Relaxed structures: Na2CdPb

One point defect at a time was put into Na2CdPb: Cd vacancy; Pb-on-Cd antisite; Cd-on-Pb antisite. The perfect cell has 32 atoms. Its lattice was held, and the atoms relaxed.

A neutral Cd vacancy in Na2CdPb (F-43m), 32-atom cell, relaxed in r2SCAN (VASP):
{"group": "F-43m", "cell": {"a": 14.716}, "sites": [["Cd", "4b", 0, 0, 0.5], ["Cd", "24g", 0.0005, 0.25, 0.75], ["Na", "4c", 0.25, 0.25, 0.25], ["Na", "4d", 0.25, 0.25, 0.75], ["Na", "16e", 0.1063, 0.1063, 0.8937], ["Na", "16e", 0.1283, 0.1283, 0.3717], ["Na", "24f", 0, 0, 0.2569], ["Pb", "16e", 0.1249, 0.1249, 0.1249], ["Pb", "16e", 0.1258, 0.1258, 0.6258]]}

A neutral Cd vacancy in Na2CdPb (F-43m), 32-atom cell, relaxed in PBE (Quantum ESPRESSO):
{"group": "F-43m", "cell": {"a": 15.037}, "sites": [["Cd", "4b", 0, 0, 0.5], ["Cd", "24g", 0.0009, 0.25, 0.75], ["Na", "4c", 0.25, 0.25, 0.25], ["Na", "4d", 0.25, 0.25, 0.75], ["Na", "16e", 0.1077, 0.1077, 0.8923], ["Na", "16e", 0.128, 0.128, 0.372], ["Na", "24f", 0, 0, 0.2569], ["Pb", "16e", 0.1252, 0.1252, 0.1252], ["Pb", "16e", 0.1262, 0.1262, 0.6262]]}

A neutral Pb-on-Cd antisite in Na2CdPb (F-43m), 32-atom cell, relaxed in r2SCAN (VASP):
{"group": "F-43m", "cell": {"a": 14.716}, "sites": [["Cd", "4b", 0, 0, 0.5], ["Cd", "24g", 0.0006, 0.25, 0.75], ["Na", "4c", 0.25, 0.25, 0.25], ["Na", "4d", 0.25, 0.25, 0.75], ["Na", "16e", 0.1248, 0.1248, 0.3752], ["Na", "16e", 0.1271, 0.1271, 0.8729], ["Na", "24f", 0, 0, 0.2482], ["Pb", "4a", 0, 0, 0], ["Pb", "16e", 0.1246, 0.1246, 0.6246], ["Pb", "16e", 0.1299, 0.1299, 0.1299]]}

A neutral Pb-on-Cd antisite in Na2CdPb (F-43m), 32-atom cell, relaxed in PBE (Quantum ESPRESSO):
{"group": "F-43m", "cell": {"a": 15.037}, "sites": [["Cd", "4b", 0, 0, 0.5], ["Cd", "24g", 0.0001, 0.25, 0.75], ["Na", "4c", 0.25, 0.25, 0.25], ["Na", "4d", 0.25, 0.25, 0.75], ["Na", "16e", 0.1244, 0.1244, 0.3756], ["Na", "16e", 0.1274, 0.1274, 0.8726], ["Na", "24f", 0, 0, 0.2478], ["Pb", "4a", 0, 0, 0], ["Pb", "16e", 0.1248, 0.1248, 0.6248], ["Pb", "16e", 0.1299, 0.1299, 0.1299]]}

A neutral Cd-on-Pb antisite in Na2CdPb (F-43m), 32-atom cell, relaxed in r2SCAN (VASP):
{"group": "F-43m", "cell": {"a": 14.716}, "sites": [["Cd", "4a", 0, 0, 0], ["Cd", "16e", 0.1209, 0.1209, 0.8791], ["Cd", "16e", 0.1255, 0.1255, 0.3745], ["Na", "4c", 0.25, 0.25, 0.25], ["Na", "4d", 0.25, 0.25, 0.75], ["Na", "16e", 0.1234, 0.1234, 0.1234], ["Na", "16e", 0.1255, 0.1255, 0.6255], ["Na", "24f", 0, 0, 0.2505], ["Pb", "4b", 0, 0, 0.5], ["Pb", "24g", 0.0011, 0.25, 0.75]]}

A neutral Cd-on-Pb antisite in Na2CdPb (F-43m), 32-atom cell, relaxed in PBE (Quantum ESPRESSO):
{"group": "F-43m", "cell": {"a": 15.037}, "sites": [["Cd", "4a", 0, 0, 0], ["Cd", "16e", 0.1214, 0.1214, 0.8786], ["Cd", "16e", 0.1258, 0.1258, 0.3742], ["Na", "4c", 0.25, 0.25, 0.25], ["Na", "4d", 0.25, 0.25, 0.75], ["Na", "16e", 0.1229, 0.1229, 0.1229], ["Na", "16e", 0.1253, 0.1253, 0.6253], ["Na", "24f", 0, 0, 0.2519], ["Pb", "4b", 0, 0, 0.5], ["Pb", "24g", 0.0006, 0.25, 0.75]]}
